Computed properties of Sc5Ag4Al (P4/mmm)

The starting structure is a calculated one from the Alexandria database (agm003643545).

How was it computed?
We optimised the atoms and lattice with plane-wave r2SCAN in our DFT code, keeping the symmetry. We then ran the hybrid HSE06 (our DFT code) on the result. For comparison we relaxed it with PBEsol (our DFT code) and the machine-learned potential PET-MAD-S 1.6.

Computing times, on virtual CPUs of a shared AMD EPYC server
Method | k-points | One run
r2SCAN (our DFT code) | 9×9×2 | 44 s on 1 CPU
r2SCAN (VASP) | 9×9×2 | not given
PBEsol (our DFT code) | 9×9×2 | 30 s on 1 CPU
r2SCAN-L (VASP) | 9×9×2 | not given
r2SCAN+D3(BJ) (our DFT code) | 9×9×2 | 39 s on 1 CPU
HSE06 (our DFT code) | 9×9×2 | 52 s on 6 CPUs
HSE12 (our DFT code) | 9×9×2 | 59 s on 6 CPUs
PET-MAD-S 1.6 | n/a | under 1 s on 1 CPU
One run is the wall time to compute the 10-atom cell from scratch, at fixed geometry with those k-points, plus any analysis of its bands, orbitals and charges, which differs between methods.

HSE06 tends to make a metal's bands too wide and its moments too large, so a GGA is often nearer to measurement. The density of states is a broadened average over interpolated bands, and can be 20% or more from the value at the Fermi level itself.

Where are the atoms?
data_Sc5Ag4Al
_symmetry_space_group_name_H-M 'P4/mmm'
_symmetry_Int_Tables_number 123
_cell_length_a 3.408
_cell_length_b 3.408
_cell_length_c 17.083
_cell_angle_alpha 90
_cell_angle_beta 90
_cell_angle_gamma 90
loop_
_atom_site_label
_atom_site_fract_x
_atom_site_fract_y
_atom_site_fract_z
Al1 0.5 0.5 0.5
Sc1 0 0 0
Sc2 0 0 0.2
Sc3 0 0 0.4
Ag1 0.5 0.5 0.0987
Ag2 0.5 0.5 0.303

What is known of its stability?
At 0 K, PBEsol finds no imaginary vibration at the zone centre.

What does the calculation predict?
Formation energy (eV/atom): r2SCAN gives −0.330, PBEsol gives −0.340, PET-MAD-S 1.6 gives −0.317
Volume per atom (Å³): r2SCAN gives 19.84, PBEsol gives 19.29, PET-MAD-S 1.6 gives 19.90
Bulk modulus (GPa): PBEsol gives 90, PET-MAD-S 1.6 gives 77
Density of states at E_F (states/eV per atom): r2SCAN gives 0.65, HSE06 gives 0.53, PBEsol gives 0.76
Shear modulus (GPa): PBEsol gives 37, PET-MAD-S 1.6 gives 38
Debye temperature from elasticity (K): PBEsol gives 312, PET-MAD-S 1.6 gives 315
Highest phonon at Γ (cm⁻¹): PBEsol gives 272, PET-MAD-S 1.6 gives 284

It has no band gap in r2SCAN, and the states at the Fermi level are mainly Sc d. It has none in HSE06 or HSE12 either.